Computed properties of CdAl7 (P2/m)

The starting structure is that of Al (Fm-3m), with 1/8 of the Al replaced by Cd in one ordered arrangement.

We optimised the atoms and lattice with plane-wave PBE in GPAW, keeping the symmetry. For comparison we relaxed it with the machine-learned potential MACE-MPA-0.

Computing times, on virtual CPUs of a shared server
Method | k-points | One run
PBE (GPAW) | 8×13×4 | 3.2 min on 2 CPUs
MACE-MPA-0 | n/a | under 1 s on 1 CPU
One run is the wall time to compute the 8-atom cell from scratch, at fixed geometry with those k-points, plus any analysis of its bands, orbitals and charges, which differs between methods.

The density of states is a broadened average over interpolated bands, and can be 20% or more from the value at the Fermi level itself. The k-mesh alone can make changes of about 3% in the density of states, so its trend here is hardly resolved.

{"space_group": "P2/m (No. 10)", "abc_angstrom": [4.964, 2.907, 9.895], "angles": [90, 102.08, 90], "sites": [["Al", "2m", 0.2508, 0, 0.2616], ["Al", "1h", 0.5, 0.5, 0.5], ["Al", "2n", 0.741, 0.5, 0.2548], ["Al", "1c", 0, 0, 0.5], ["Al", "1d", 0.5, 0, 0], ["Cd", "1b", 0, 0.5, 0]]}

Property | Method and value
Formation energy (eV/atom) | PBE gives 0.059, MACE-MPA-0 gives 0.063
Bulk modulus (GPa) | PBE gives 69, MACE-MPA-0 gives 76
Density of states within 0.4 eV of E_F (states/eV per atom) | PBE gives 0.41
Shear modulus (GPa) | PBE gives 18, MACE-MPA-0 gives 20

At 0 K, PBE finds no imaginary vibration at the zone centre. In PBE it is unstable against its elements.